Relaxed structures: BaO2

In BaO2, one Ba atom in 8 was replaced by Na, Ca or Lu. All runs used one cell of 24 atoms, in which the atoms and the lattice relaxed.

Na substituting for Ba in BaO2 (I4/mmm), 1 in 8, spin-polarized, relaxed in PBEsol (VASP):
24
Lattice="0.0003 -7.5403 -0.0001 -7.5403 0.0003 0.0001 3.7704 -3.7704 -6.7003" pbc="T T T"
O -2.056 -9.596 -6.056
O 2.052 -5.488 -6.056
O 1.763 -9.307 -5.955
O -1.768 -5.776 -5.955
O -3.773 -7.542 -4.089
O -0.002 -7.542 -4.118
O -3.773 -3.772 -4.053
O -0.002 -3.772 -4.089
Ba -1.88 -9.42 -3.384
Ba 1.876 -5.664 -3.384
Ba -1.894 -5.65 -3.322
Ba -5.651 -1.893 -3.323
O -0.003 -7.542 -2.653
O -3.772 -7.541 -2.617
O -3.773 -3.771 -2.588
O -0.003 -3.772 -2.617
O -5.539 -5.538 -0.751
O -2.007 -2.006 -0.751
O -1.717 -5.827 -0.649
O -5.828 -1.716 -0.65
Na -0.002 -7.542 -0.005
Ba -3.773 -3.771 -0.003
Ba -0.003 -3.771 -0.003
Ba -3.773 -0.001 -0.003

Ca substituting for Ba in BaO2 (I4/mmm), 1 in 8, relaxed in PBEsol (VASP):
24
Lattice="0.0001 -7.5323 0.0296 -7.5435 0.0001 0 3.7718 -3.7391 -6.6452" pbc="T T T"
Ba -3.688 -7.501 -6.616
Ba 0.281 -7.501 -6.616
Ba -0.147 -3.734 -6.631
Ca 3.493 -3.734 -6.632
O -2.32 -9.746 -6.031
O -1.672 -5.856 -6.004
O 1.898 -9.516 -5.867
O 2.043 -5.469 -5.895
O -3.812 -7.509 -4.025
O -0.004 -7.528 -4.04
O -3.74 -3.761 -4.027
O -0.037 -3.735 -4.036
Ba -1.908 -9.39 -3.296
Ba -5.671 -5.615 -3.276
Ba -1.899 -5.646 -3.311
Ba 1.864 -1.872 -3.291
O -3.809 -7.527 -2.551
O 0.032 -7.501 -2.559
O -0.04 -3.752 -2.563
O -3.776 -3.733 -2.546
O -1.73 -5.793 -0.693
O -1.875 -1.746 -0.72
O -5.444 -5.406 -0.583
O -6.092 -1.517 -0.556

Lu substituting for Ba in BaO2 (I4/mmm), 1 in 8, spin-polarized, relaxed in PBEsol (VASP):
24
Lattice="0.0068 -7.5583 -0.0282 -7.5599 0.0068 0.0264 3.8077 -3.8086 -6.6506" pbc="T T T"
Ba 0.031 -11.258 -6.65
Ba -3.748 -7.759 -6.621
O -2.271 -10.001 -6.153
O 1.609 -9.216 -6.077
O 2.147 -5.463 -5.966
O -2.113 -5.571 -5.849
O -0.115 -7.672 -4.309
O -3.961 -3.534 -4.17
O -0.014 -3.865 -4.061
O -3.772 -7.592 -4.04
Ba 1.753 -9.358 -3.369
Ba -1.925 -1.984 -3.426
Ba -5.634 -5.683 -3.287
Ba -1.736 -5.869 -3.24
O -3.736 -3.842 -2.728
O -3.746 -7.654 -2.57
O -0.019 -3.817 -2.59
O 0.228 -7.28 -2.149
O -1.627 -1.836 -0.786
O -5.895 -1.764 -0.679
O -5.386 -5.405 -0.551
O -1.471 -6.174 -0.47
Ba -3.776 -3.436 -0.06
Lu 0.02 -0.289 -0.077
